Relaxed structures: RuSe2

In RuSe2, one Ru atom in 8 was replaced by Sb, Ta or Bi. All runs used one cell of 24 atoms, in which the atoms and the lattice relaxed.

Sb substituting for Ru in RuSe2 (Pa-3), 1 in 8, relaxed in r2SCAN:
{"group": "R-3", "cell": {"a": 8.617, "c": 20.988}, "sites": [["Ru", "3b", 0, 0, 0.5], ["Ru", "9d", 0, 0.5, 0.5], ["Ru", "9e", 0, 0.5, 0], ["Sb", "3a", 0, 0, 0], ["Se", "6c", 0, 0, 0.1872], ["Se", "6c", 0, 0, 0.311], ["Se", "18f", 0.0041, 0.728, 0.0684], ["Se", "18f", 0.0053, 0.7526, 0.5631]]}

Sb substituting for Ru in RuSe2 (Pa-3), 1 in 8, relaxed in PBEsol:
{"group": "R-3", "cell": {"a": 8.534, "c": 20.816}, "sites": [["Ru", "3b", 0, 0, 0.5], ["Ru", "9d", 0, 0.5, 0.5], ["Ru", "9e", 0, 0.5, 0], ["Sb", "3a", 0, 0, 0], ["Se", "6c", 0, 0, 0.1868], ["Se", "6c", 0, 0, 0.3116], ["Se", "18f", 0.0028, 0.7271, 0.0683], ["Se", "18f", 0.0031, 0.7516, 0.5628]]}

Ta substituting for Ru in RuSe2 (Pa-3), 1 in 8, spin-polarized, relaxed in r2SCAN:
{"group": "R-3", "cell": {"a": 8.535, "c": 20.811}, "sites": [["Ru", "3b", 0, 0, 0.5], ["Ru", "9d", 0, 0.5, 0.5], ["Ru", "9e", 0, 0.5, 0], ["Se", "6c", 0, 0, 0.1892], ["Se", "6c", 0, 0, 0.3099], ["Se", "18f", 0.0059, 0.7441, 0.065], ["Se", "18f", 0.006, 0.7534, 0.563], ["Ta", "3a", 0, 0, 0]]}

Ta substituting for Ru in RuSe2 (Pa-3), 1 in 8, spin-polarized, relaxed in PBEsol (doubtful):
{"group": "R-3", "cell": {"a": 8.445, "c": 20.662}, "sites": [["Ru", "3b", 0, 0, 0.5], ["Ru", "9d", 0, 0.5, 0.5], ["Ru", "9e", 0, 0.5, 0], ["Se", "6c", 0, 0, 0.1888], ["Se", "6c", 0, 0, 0.3112], ["Se", "18f", 0.0022, 0.752, 0.5626], ["Se", "18f", 0.0026, 0.744, 0.0645], ["Ta", "3a", 0, 0, 0]]}

Bi substituting for Ru in RuSe2 (Pa-3), 1 in 8, relaxed in r2SCAN:
{"group": "R-3", "cell": {"a": 8.637, "c": 21.089}, "sites": [["Bi", "3a", 0, 0, 0], ["Ru", "3b", 0, 0, 0.5], ["Ru", "9d", 0, 0.5, 0.5], ["Ru", "9e", 0, 0.5, 0], ["Se", "6c", 0, 0, 0.187], ["Se", "6c", 0, 0, 0.3111], ["Se", "18f", 0.0045, 0.7249, 0.0695], ["Se", "18f", 0.0063, 0.7533, 0.5632]]}

Bi substituting for Ru in RuSe2 (Pa-3), 1 in 8, relaxed in PBEsol:
{"group": "R-3", "cell": {"a": 8.554, "c": 20.913}, "sites": [["Bi", "3a", 0, 0, 0], ["Ru", "3b", 0, 0, 0.5], ["Ru", "9d", 0, 0.5, 0.5], ["Ru", "9e", 0, 0.5, 0], ["Se", "6c", 0, 0, 0.1866], ["Se", "6c", 0, 0, 0.3116], ["Se", "18f", 0.0031, 0.7239, 0.0695], ["Se", "18f", 0.004, 0.7523, 0.5629]]}
